Tetragonal BaAu2InSn from first principles

The starting structure is a calculated one from the Alexandria database (agm005020882).

Method
VASP relaxed the cell in r2SCAN, with PBE PAW potentials (In_d, Sn_d, Ba_sv_GW, Au), a 520 eV cutoff, Gaussian smearing of 0.1 eV. A copy was also relaxed with PBEsol (VASP) and the machine-learned potential PET-OMat-S.

Computing times, on virtual CPUs of a shared Intel Xeon server
Method | k-points | One run
r2SCAN (VASP) | 8×8×8 | not given
r2SCAN (GPAW) | 8×8×8 | 2.7 min on 8 CPUs
PBEsol (VASP) | 8×8×8 | not given
TM (VASP) | 8×8×8 | not given
HSE06 (VASP) | 8×8×8 | not given
HSEsol (VASP) | 8×8×8 | not given
PET-OMat-S | n/a | under 1 s on 1 CPU
One run is the wall time to compute the 5-atom cell from scratch, at fixed geometry with those k-points, plus any analysis of its bands, orbitals and charges, which differs between methods. HSE06 (VASP) takes its exact exchange from every second k-point along each axis. HSEsol (VASP) takes its exact exchange from every second k-point along each axis.

The density of states is a broadened average over interpolated bands, and can be 20% or more from the value at the Fermi level itself.

Properties
Formation energy (eV/atom): r2SCAN gives −0.632, PBEsol gives −0.590, PET-OMat-S gives −0.567
Volume per atom (Å³): r2SCAN gives 26.30, PBEsol gives 25.48, PET-OMat-S gives 27.25
Bulk modulus (GPa): PBEsol gives 67, PET-OMat-S gives 52
Density of states at E_F (states/eV per atom): r2SCAN gives 0.45, PBEsol gives 0.47
Shear modulus (GPa): PBEsol gives 23, PET-OMat-S gives 16
Debye temperature from elasticity (K): PBEsol gives 174, PET-OMat-S gives 148
Highest phonon at Γ (cm⁻¹): PBEsol gives 142, PET-OMat-S gives 131

It has no band gap in r2SCAN. It has none in HSE06 or HSEsol either.

Stability
At 0 K, PBEsol finds no imaginary vibration at the zone centre.

Structure
The crystal is tetragonal (I-4m2). Its primitive cell in extended XYZ format, in Å:
5
Lattice="0 -4.6814 0 -4.6814 0 0 2.3407 -2.3407 -5.9995" pbc="T T T"
In 0 -2.341 -3
Sn -2.341 -4.681 -3
Ba 0 0 0
Au -2.341 -2.341 -1.403
Au 0 -4.681 -4.596